Relaxed structures: ZrOTe

In ZrOTe, a fraction x of the Te atoms was replaced by S. Every composition used one cell of 12 atoms with 4 of these sites, and the atoms and the lattice relaxed.

ZrOTe (P4/nmm), relaxed in HSE06+D3 (VASP):
{"group": "P4/nmm", "origin": 2, "cell": {"a": 3.626, "c": 9.029}, "sites": [["O", "2a", 0.25, 0.75, 0], ["Te", "2c", 0.25, 0.25, 0.3158], ["Zr", "2c", 0.25, 0.25, 0.8676]]}

ZrOTe (P4/nmm), relaxed in rev-vdW-DF2 (VASP):
{"group": "P4/nmm", "origin": 2, "cell": {"a": 3.65, "c": 8.914}, "sites": [["O", "2a", 0.25, 0.75, 0], ["Te", "2c", 0.25, 0.25, 0.3223], ["Zr", "2c", 0.25, 0.25, 0.865]]}

Zr4O4Te3S (I4mm), relaxed in rev-vdW-DF2 (VASP):
{"group": "I4mm", "cell": {"a": 5.086, "c": 17.646}, "sites": [["O", "8c", 0.2479, 0.2479, 0.7481], ["S", "2a", 0, 0, 0.1084], ["Te", "2a", 0, 0, 0.5822], ["Te", "4b", 0, 0.5, 0.4128], ["Zr", "2a", 0, 0, 0.3155], ["Zr", "2a", 0, 0, 0.8191], ["Zr", "4b", 0, 0.5, 0.1783]]}

Zr4O4Te3S (I4mm), relaxed in r2SCAN+D3(BJ) (VASP):
{"group": "I4mm", "cell": {"a": 5.077, "c": 17.715}, "sites": [["O", "8c", 0.2479, 0.2479, 0.7481], ["S", "2a", 0, 0, 0.1097], ["Te", "2a", 0, 0, 0.5835], ["Te", "4b", 0, 0.5, 0.4114], ["Zr", "2a", 0, 0, 0.3153], ["Zr", "2a", 0, 0, 0.8185], ["Zr", "4b", 0, 0.5, 0.1788]]}

Zr2O2TeS (Imma), relaxed in rev-vdW-DF2 (VASP):
{"group": "Imma", "cell": {"a": 4.999, "b": 5.013, "c": 17.589}, "sites": [["O", "8g", 0.25, 0.004, 0.25], ["S", "4e", 0, 0.25, 0.8912], ["Te", "4e", 0, 0.25, 0.4192], ["Zr", "4e", 0, 0.25, 0.1773], ["Zr", "4e", 0, 0.25, 0.6805]]}

Zr2O2TeS (Imma), relaxed in r2SCAN+D3(BJ) (VASP):
{"group": "Imma", "cell": {"a": 4.991, "b": 5.005, "c": 17.635}, "sites": [["O", "8g", 0.25, 0.0039, 0.25], ["S", "4e", 0, 0.25, 0.6099], ["Te", "4e", 0, 0.25, 0.082], ["Zr", "4e", 0, 0.25, 0.3221], ["Zr", "4e", 0, 0.25, 0.8192]]}

Zr4O4TeS3 (I4mm), relaxed in rev-vdW-DF2 (VASP):
{"group": "I4mm", "cell": {"a": 4.956, "c": 16.23}, "sites": [["O", "8c", 0.2482, 0.2482, 0.2479], ["S", "2a", 0, 0, 0.9021], ["S", "4b", 0, 0.5, 0.093], ["Te", "2a", 0, 0, 0.4314], ["Zr", "2a", 0, 0, 0.1676], ["Zr", "2a", 0, 0, 0.6705], ["Zr", "4b", 0, 0.5, 0.3254]]}

ZrOS (P4/nmm), relaxed in HSE06+D3 (VASP):
{"group": "P4/nmm", "origin": 2, "cell": {"a": 3.568, "c": 6.326}, "sites": [["O", "2a", 0.25, 0.75, 0], ["S", "2c", 0.25, 0.25, 0.3728], ["Zr", "2c", 0.25, 0.25, 0.8036]]}

ZrOS (P4/nmm), relaxed in rev-vdW-DF2 (VASP):
{"group": "P4/nmm", "origin": 2, "cell": {"a": 3.595, "c": 6.368}, "sites": [["O", "2a", 0.25, 0.75, 0], ["S", "2c", 0.25, 0.25, 0.3725], ["Zr", "2c", 0.25, 0.25, 0.8032]]}

ZrOS (P4/nmm), relaxed in r2SCAN+D3(BJ) (VASP):
{"group": "P4/nmm", "origin": 2, "cell": {"a": 3.588, "c": 6.349}, "sites": [["O", "2a", 0.25, 0.75, 0], ["S", "2c", 0.25, 0.25, 0.3716], ["Zr", "2c", 0.25, 0.25, 0.8033]]}
